Relaxed structures: CdMnS2

Films of CdMnS2 with (11-20) faces were cut to different thicknesses. Each has the bulk's composition, and bare surfaces. Indices refer to the conventional cell of the ordered crystal (R3m). On the cubic axes of the simpler crystal in which Mn and Cd aren't told apart, (11-20) is of the type {110}. The in-plane lattice was held at the bulk's, and all atoms relaxed.

The (11-20) surface of CdMnS2 (R3m), 4.1 Å film, spin-polarized, not the ground state, relaxed in PBE (VASP):
8
Lattice="7.0439 0 0 -2.3772 6.6771 0 0 0 15.046" pbc="T T F"
S -0.942 5.754 6.271
S 3.609 2.339 6.447
Mn 3.325 0.118 7.168
Cd 5.696 3.474 7.189
Cd 6.885 0.136 7.857
Mn 2.137 3.456 7.878
S 2.42 5.678 8.599
S 0.247 2.415 8.775

The (11-20) surface of CdMnS2 (R3m), 6.1 Å film, spin-polarized, not the ground state, relaxed in PBE (VASP):
12
Lattice="7.0439 0 0 -2.3772 6.6771 0 0 0 17.092" pbc="T T F"
S -1.089 5.896 6.323
S 3.46 2.396 6.485
Cd 5.657 3.487 6.813
Mn 3.369 0.089 6.892
S 0.186 2.482 8.546
Mn 2.481 3.217 8.546
S 2.385 5.705 8.546
Cd -2.204 6.591 8.546
Mn 3.369 0.089 10.201
Cd 5.657 3.487 10.279
S 3.46 2.396 10.607
S -1.089 5.896 10.769

The (11-20) surface of CdMnS2 (R3m), 8.2 Å film, spin-polarized, not the ground state, relaxed in PBE (VASP):
16
Lattice="7.0439 0 0 -2.3772 6.6771 0 0 0 19.1381" pbc="T T F"
S -1.08 5.879 6.25
S 3.465 2.408 6.498
Cd 5.641 3.518 6.937
Mn 3.29 0.127 7.031
Cd -2.3 6.631 8.342
Mn 2.433 3.263 8.471
S 0.159 2.496 8.63
S 2.347 5.725 8.611
S 3.536 2.387 10.527
S -1.029 5.834 10.508
Mn 1.245 6.602 10.667
Cd -1.112 3.292 10.796
Mn 2.101 3.466 12.107
Cd 6.83 0.179 12.201
S 2.277 5.746 12.64
S 0.109 2.54 12.888
